Computed properties of Hf5Mo (Cmmm)

Hf5Mo was derived from Ta5Mo (Cmmm) by replacing Ta by Hf.

How was it computed?
Structure relaxed by r2SCAN in our DFT code. Relaxed separately: the hybrid HSE06 (our DFT code), PBEsol (our DFT code) and the machine-learned potential PET-MAD-S 1.6.

Computing times, on virtual CPUs of a shared AMD EPYC server
Method | k-points | One run
r2SCAN (our DFT code) | 9×9×12 | 3.1 min on 1 CPU
r2SCAN (GPAW) | 9×9×12 | not given
PBEsol (our DFT code) | 9×9×12 | 99 s on 1 CPU
r2SCAN+SOC (our DFT code) | 9×9×12 | 1.7 min on 6 CPUs
HISS (our DFT code) | 7×7×10 | 66 s on 12 CPUs
HSE06 (our DFT code) | 7×7×10 | 52 s on 12 CPUs
PET-MAD-S 1.6 | n/a | under 1 s on 1 CPU
PBEsol+DMFT (w2dynamics) | 10×8×8 | not given
One run is the wall time to compute the 6-atom cell from scratch, at fixed geometry with those k-points, plus any analysis of its bands, orbitals and charges, which differs between methods. DMFT's k-points and times are for primitive cells, which can have fewer atoms, and one run covers its bands and all the iterations of its loop.

HSE06 tends to make a metal's bands too wide and its moments too large, so a GGA is often nearer to measurement. The density of states is a broadened average over interpolated bands, and can be 20% or more from the value at the Fermi level itself.

What does the calculation predict?
Property | r2SCAN | HSE06 | PBEsol | PET-MAD-S 1.6
Formation energy (eV/atom) | 0.009 | 0.028 | 0.008 | −0.017
Volume per atom (Å³) | 21.08 | 21.43 | 20.40 | 21.11
Bulk modulus (GPa) | n/a | n/a | 122 | 102
Density of states at E_F (states/eV per atom) | 0.95 | 0.74 | 1.05 | n/a
Shear modulus (GPa) | n/a | n/a | 54 | 57
Debye temperature from elasticity (K) | n/a | n/a | 246 | 250
Highest phonon at Γ (cm⁻¹) | 194 | 204 | 188 | 191

It has no band gap in r2SCAN, and the states at the Fermi level are mainly Hf d. It has none in HISS or HSE06 either. Dynamical mean-field theory (PBEsol+DMFT in w2dynamics; U = 3.2 eV and J = 0.53 eV on Mo d) describes the paramagnet at 600 K. Such results depend on U and J. The paramagnet is a Fermi liquid. It has a mass enhancement of 1.0 and no large unscreened d moment.

What is known of its stability?
At 0 K, r2SCAN finds no imaginary vibration at the zone centre.

Where are the atoms?
The crystal is orthorhombic (Cmmm). Its primitive cell in fractional coordinates:
a, b, c = 8.024, 8.024, 3.365 Å; α, β, γ = 90°, 90°, 144.29°
Mo 0.5 0.5 0.5
Hf 0 0 0
Hf 0.6394 0.3606 0
Hf 0.3606 0.6394 0
Hf 0.8182 0.1818 0.5
Hf 0.1818 0.8182 0.5